Computed properties of WCoNi2Si5 (Imm2)

WCoNi2Si5 was built from MoCoNi2Si5 (Imm2; itself made from NiSi2 by substitution) by replacing Mo by W.

VASP relaxed the cell in r2SCAN, with PBE PAW potentials (Si, Co, Ni, W_sv), a 450 eV cutoff, Gaussian smearing of 0.1 eV. A copy was also relaxed with PBEsol (GPAW).

Computing times, on virtual CPUs of a shared Intel Xeon server
Method | k-points | One run
r2SCAN (VASP) | 8×8×8 | not given
r2SCAN (GPAW) | 8×8×8 | 20 min on 8 CPUs
PBEsol (GPAW) | 8×8×8 | 7.2 min on 8 CPUs
SCAN (VASP) | 8×8×8 | not given
RPA@r2SCAN (VASP) | n/a | not given
One run is the wall time to compute the 9-atom cell from scratch, at fixed geometry with those k-points, plus any analysis of its bands, orbitals and charges, which differs between methods. The RPA's time for a cell covers about twenty starts of its program, on the primitive cell and several k-meshes, which count as one run.

The properties listed below are for a state with no moment on Co or Ni. The density of states is a broadened average over interpolated bands, and can be 20% or more from the value at the Fermi level itself.

{"space_group": "Imm2 (No. 44)", "abc_angstrom": [3.796, 3.797, 16.657], "angles": [90, 90, 90], "sites": [["Si", "2b", 0, 0.5, 0.0831], ["Si", "2b", 0, 0.5, 0.2436], ["Si", "2b", 0.5, 0, 0.2498], ["Si", "2b", 0, 0.5, 0.419], ["Si", "2b", 0.5, 0, 0.0868], ["Co", "2a", 0, 0, 0.0056], ["Ni", "2a", 0, 0, 0.6668], ["Ni", "2a", 0, 0, 0.3268], ["W", "2b", 0.5, 0, 0.4185]]}

Property | Method and value
Formation energy (eV/atom) | r2SCAN gives −0.237, PBEsol gives −0.340
Volume per atom (Å³) | r2SCAN gives 13.34, PBEsol gives 13.37
Density of states at E_F (states/eV per atom) | r2SCAN gives 0.47, PBEsol gives 0.55

It has no band gap in r2SCAN, and the states at the Fermi level are mainly W d, Co d and Ni d. The tight-binding model GFN1-xTB disagrees on the volume per atom, giving 15.26 Å³.

At 0 K, the machine-learned potential PET-OMat-S finds no imaginary vibration in a supercell of 36 atoms. The RPA's numerical error is about 5 meV per atom in a crystal with a clear gap and 15 in one without, or at times three times that, so it doesn't resolve smaller differences. Its formation energies count from magnetic elements whose own energies can be 0.1 to 0.2 eV per atom off. In RPA@r2SCAN (VASP), at the r2SCAN geometry, this crystal's formation energy from the elements is −0.141 eV/atom.